Relaxed structures: Al4TeSeS2

One point defect at a time was put into Al4TeSeS2: Al vacancy (site 1 of 4); Al vacancy (site 2 of 4); Al vacancy (site 4 of 4). The perfect cell has 32 atoms. Its lattice was held, and the atoms relaxed.

A neutral Al vacancy (site 1 of 4) in Al4TeSeS2 (P3m1), 32-atom cell, spin-polarized, relaxed in PBE+D3(BJ) (VASP):
31
Lattice="6.4478 3.7226 0 -6.4478 3.7226 0 0 0 16.1577" pbc="T T T"
Al 1.039 1.873 1.149
Al -2.182 3.779 1.111
Al 4.306 3.759 1.149
Al 1.041 5.641 1.13
Te -3.241 1.909 2.618
Te 3.198 1.905 2.647
Te -0.033 3.761 2.618
Te -0.019 0.031 2.687
S 1.186 5.39 5.726
S 1.135 1.573 6.048
S 4.517 3.526 6.048
S -1.881 3.256 6.389
Al 2.259 3.531 6.692
Al -4.188 3.415 6.943
Al -0.865 5.334 6.943
Al -0.85 1.472 7.638
Al 2.047 3.898 9.209
Al -4.363 3.823 9.447
Al -1.13 5.689 9.447
S 0.673 1.996 9.604
S 4.382 4.138 9.604
S 1.039 5.644 10.439
S -2.414 4.179 10.501
Se -0.034 0.057 13.551
Se -3.249 1.91 13.563
Se 3.176 1.943 13.57
Se -0.03 3.768 13.563
Al 1.034 1.911 14.745
Al -2.189 3.791 14.705
Al 4.275 3.782 14.745
Al 1.042 5.639 14.718

A neutral Al vacancy (site 2 of 4) in Al4TeSeS2 (P3m1), 32-atom cell, spin-polarized, relaxed in PBE+D3(BJ) (VASP):
{"group": "P3m1", "cell": {"a": 7.445, "c": 16.158}, "sites": [["Al", "1a", 0, 0, 0.614], ["Al", "1c", "2/3", "1/3", 0.0763], ["Al", "1c", "2/3", "1/3", 0.9179], ["Al", "3d", 0.0161, 0.508, 0.4065], ["Al", "3d", 0.1687, 0.3374, 0.9182], ["Al", "3d", 0.1707, 0.3415, 0.077], ["Al", "3d", 0.5068, 0.0136, 0.5661], ["S", "1c", "2/3", "1/3", 0.3599], ["S", "1c", "2/3", "1/3", 0.6384], ["S", "3d", 0.1595, 0.319, 0.3674], ["S", "3d", 0.1701, 0.3401, 0.6352], ["Se", "1b", "1/3", "2/3", 0.8422], ["Se", "3d", 0.3322, 0.1661, 0.8458], ["Te", "1b", "1/3", "2/3", 0.1749], ["Te", "3d", 0.3318, 0.1659, 0.1679]]}

A neutral Al vacancy (site 4 of 4) in Al4TeSeS2 (P3m1), 32-atom cell, spin-polarized, relaxed in PBE+D3(BJ) (VASP):
31
Lattice="6.4478 3.7226 0 -6.4478 3.7226 0 0 0 16.1577" pbc="T T T"
Al -2.361 3.668 1.084
Al 4.087 3.776 1.084
Te 2.16 1.861 1.231
Al 0.976 5.583 1.206
Te 6.082 3.526 2.708
Te -0.365 3.919 2.708
Te 3.077 5.583 2.713
S 1.065 1.861 5.891
S -2.183 3.723 5.936
S 4.265 3.721 5.936
S 1.059 5.583 5.936
Al -1.081 1.861 6.89
Al -4.328 3.729 6.917
Al 2.119 3.715 6.917
Al -1.094 5.583 6.901
Al -1.06 1.861 9.456
Al -4.31 3.726 9.482
Al 2.137 3.718 9.482
Al -1.074 5.583 9.461
S -2.144 3.718 10.434
S 4.304 3.727 10.434
S 1.072 1.861 10.477
S 1.066 5.583 10.464
Se -3.054 1.861 13.467
Se -2.814 5.583 13.548
Se 0.317 3.652 13.734
Se -6.131 3.793 13.734
Al -1.919 3.611 14.748
Al 4.529 3.834 14.748
Al 1.566 1.861 14.798
Al 1.344 5.583 14.838
